ZrNiGa (P63/mmc)

This crystal was derived from ZrCuGa (P63/mmc) by replacing Cu by Ni.

Method
Our DFT code relaxed the cell in r2SCAN, with our DFT code's soft PAW datasets, plane waves to 500 eV, Gaussian smearing of 0.1 eV. A copy was also relaxed with the hybrid HSE06 (our DFT code), PBEsol (our DFT code) and the hybrid HISS+SOC (our DFT code).

Computing times, on virtual CPUs of a shared AMD EPYC server
Method | k-points | One run
r2SCAN (our DFT code) | 11×11×7 | 39 s on 1 CPU
r2SCAN (VASP) | 11×11×7 | not given
PBEsol (our DFT code) | 11×11×7 | 26 s on 1 CPU
revTPSS (VASP) | 11×11×7 | not given
OFR2 (VASP) | 11×11×7 | not given
HSE06 (our DFT code) | 9×9×6 | 40 s on 6 CPUs
HISS+SOC (our DFT code) | 9×9×6 | 1.8 min on 16 CPUs
RPA@r2SCAN (VASP) | n/a | not given
PBEsol+DMFT (w2dynamics) | 12×12×8 | not given
One run is the wall time to compute the 6-atom cell from scratch, at fixed geometry with those k-points, plus any analysis of its bands, orbitals and charges, which differs between methods. The RPA's time for a cell covers about twenty starts of its program, on the primitive cell and several k-meshes, which count as one run. DMFT's k-points and times are for primitive cells, which can have fewer atoms, and one run covers its bands and all the iterations of its loop.

A machine-learned potential finds that this structure, once disturbed, distorts and gains at least 46 meV per atom. The properties listed below are for a state with no moment on Ni. HSE06 tends to make a metal's bands too wide and its moments too large, so a GGA is often nearer to measurement. HISS+SOC tends to make a metal's bands too wide and its moments too large, so a GGA is often nearer to measurement. HISS is a doubly range-separated hybrid on PBE, with exact exchange only at middle range. The density of states is a broadened average over interpolated bands, and can be 20% or more from the value at the Fermi level itself.

Structure
Hexagonal, P63/mmc (No. 194), with a = 4.165 Å, c = 6.335 Å
Ni 2c (1/3, 2/3, 1/4)
Ga 2d (2/3, 1/3, 1/4)
Zr 2a (0, 0, 0)

Stability
At 0 K, PBEsol finds it unstable, with imaginary vibration at the zone centre (down to 35i cm⁻¹). The RPA's numerical error is about 5 meV per atom in a crystal with a clear gap and 15 in one without, or at times three times that, so it doesn't resolve smaller differences. Its formation energies count from magnetic elements whose own energies can be 0.1 to 0.2 eV per atom off. In RPA@r2SCAN (VASP), at the r2SCAN geometry, this crystal's formation energy from the elements is −0.604 eV/atom.

Properties
Property | r2SCAN | HSE06 | PBEsol | HISS+SOC
Formation energy (eV/atom) | −0.605 | −0.598 | −0.609 | n/a
Volume per atom (Å³) | 15.86 | 15.89 | 15.44 | 15.76
Bulk modulus (GPa) | n/a | 143 | 141 | n/a
Density of states at E_F (states/eV per atom) | 0.89 | 0.68 | 0.90 | 0.57
Shear modulus (GPa) | n/a | 53 | 52 | n/a
Debye temperature from elasticity (K) | n/a | 351 | 345 | n/a

It has no band gap in r2SCAN, and the states at the Fermi level are mainly Zr d and Ni d. It has none in HSE06 or HISS+SOC either. Dynamical mean-field theory (PBEsol+DMFT in w2dynamics; U = 8.5 eV and J = 0.93 eV on Ni d) describes the paramagnet at 600 K. Such results depend on U and J. The paramagnet is a Fermi liquid. It has a mass enhancement of 1.2 and no large unscreened d moment.